Relaxed structures: Au5AgSb

One point defect at a time was put into Au5AgSb: Sb vacancy; Au vacancy (10-fold site). The perfect cell has 28 atoms. Its lattice was held, and the atoms relaxed.

Au5AgSb (P4/mmm), relaxed in r2SCAN+rVV10:
{"group": "P4/mmm", "cell": {"a": 4.052, "c": 8.238}, "sites": [["Ag", "1a", 0, 0, 0], ["Au", "1c", 0.5, 0.5, 0], ["Au", "4i", 0, 0.5, 0.255], ["Sb", "1b", 0, 0, 0.5]]}

A neutral Sb vacancy in Au5AgSb (P4/mmm), 28-atom cell, relaxed in r2SCAN:
{"group": "I4/mmm", "cell": {"a": 8.158, "c": 16.566}, "sites": [["Ag", "4d", 0, 0.5, 0.25], ["Ag", "4e", 0, 0, 0.2456], ["Au", "8f", 0.25, 0.25, 0.25], ["Au", "16n", 0, 0.2425, 0.1171], ["Au", "16n", 0, 0.2515, 0.3762], ["Sb", "2b", 0, 0, 0.5], ["Sb", "4c", 0, 0.5, 0]]}

A neutral Sb vacancy in Au5AgSb (P4/mmm), 28-atom cell, relaxed in PBEsol:
{"group": "I4/mmm", "cell": {"a": 8.04, "c": 16.563}, "sites": [["Ag", "4d", 0, 0.5, 0.25], ["Ag", "4e", 0, 0, 0.2471], ["Au", "8f", 0.25, 0.25, 0.25], ["Au", "16n", 0, 0.244, 0.1195], ["Au", "16n", 0, 0.2515, 0.376], ["Sb", "2b", 0, 0, 0.5], ["Sb", "4c", 0, 0.5, 0]]}

A neutral Sb vacancy in Au5AgSb (P4/mmm), 28-atom cell, relaxed in r2SCAN+rVV10:
{"group": "I4/mmm", "cell": {"a": 8.105, "c": 16.475}, "sites": [["Ag", "4d", 0, 0.5, 0.25], ["Ag", "4e", 0, 0, 0.2452], ["Au", "8f", 0.25, 0.25, 0.25], ["Au", "16n", 0, 0.242, 0.1159], ["Au", "16n", 0, 0.2515, 0.376], ["Sb", "2b", 0, 0, 0.5], ["Sb", "4c", 0, 0.5, 0]]}

A neutral Au vacancy (10-fold site) in Au5AgSb (P4/mmm), 28-atom cell, relaxed in r2SCAN:
27
Lattice="0 8.1584 0 -8.1584 0 0 4.0792 4.0792 8.2831" pbc="T T T"
Ag -4.079 0.037 0.001
Ag -4.079 4.042 0.001
Au -6.114 6.119 0.011
Au -2.044 6.119 0.011
Au -6.127 2.04 0.056
Au -2.032 2.04 0.056
Ag 0 4.053 0.057
Ag 0 8.185 0.057
Au -4.079 2.04 2.132
Au -6.143 4.048 2.126
Au -2.015 4.048 2.126
Au -4.079 6.119 2.108
Au 0 6.119 2.105
Au -6.143 8.19 2.126
Au -2.015 8.19 2.126
Sb 0 3.92 4.047
Sb 0 8.318 4.047
Sb -4.079 4.099 4.165
Sb -4.079 8.139 4.165
Au 0 6.119 5.719
Au -2.02 4.112 6.22
Au 2.02 4.112 6.22
Au -4.079 6.119 6.242
Au -2.02 8.126 6.22
Au 2.02 8.126 6.22
Au -4.079 10.198 6.169
Au 0 10.198 6.198

A neutral Au vacancy (10-fold site) in Au5AgSb (P4/mmm), 28-atom cell, relaxed in PBEsol:
27
Lattice="0 8.0405 0 -8.0405 0 0 4.0202 4.0202 8.2817" pbc="T T T"
Au -6.029 2.01 0.034
Au -2.012 2.01 0.034
Au -6.027 6.03 0.016
Au -2.014 6.03 0.016
Ag 0 0.034 0.054
Ag 0 3.987 0.054
Au -4.02 2.01 2.12
Au -6.063 3.979 2.105
Au -1.977 3.979 2.105
Au -4.02 6.03 2.093
Au 0 6.03 2.107
Au -6.063 8.081 2.105
Au -1.977 8.081 2.105
Sb 0 3.915 4.073
Sb -4.02 4.038 4.14
Sb -4.02 8.023 4.14
Sb 0 8.146 4.073
Au 0 6.03 5.905
Au -2.007 4.034 6.213
Au 2.007 4.034 6.213
Au -4.02 6.03 6.231
Au -2.007 8.026 6.213
Au 2.007 8.026 6.213
Au -4.02 10.051 6.199
Au 0 10.051 6.174
Ag 0 4.044 8.273
Ag 0 8.016 8.273

A neutral Au vacancy (10-fold site) in Au5AgSb (P4/mmm), 28-atom cell, relaxed in r2SCAN+rVV10:
27
Lattice="0 8.1047 0 -8.1047 0 0 4.0523 4.0523 8.2376" pbc="T T T"
Ag -4.052 0.043 0
Au -6.089 2.026 0.045
Au -2.016 2.026 0.045
Ag -4.052 4.009 0
Au -6.079 6.079 0.022
Au -2.026 6.079 0.022
Ag 0 4.028 0.057
Ag 0 8.129 0.057
Au -4.052 2.026 2.125
Au -6.105 4.013 2.11
Au -2 4.013 2.11
Au -4.052 6.079 2.096
Au 0 6.079 2.124
Au -6.105 8.144 2.11
Au -2 8.144 2.11
Sb 0 3.866 4.02
Sb 0 8.291 4.02
Sb -4.052 4.075 4.141
Sb -4.052 8.082 4.141
Au 0 6.079 5.691
Au -4.052 10.131 6.142
Au -2.005 4.082 6.176
Au 2.005 4.082 6.176
Au -4.052 6.079 6.202
Au -2.005 8.075 6.176
Au 2.005 8.075 6.176
Au 0 10.131 6.19
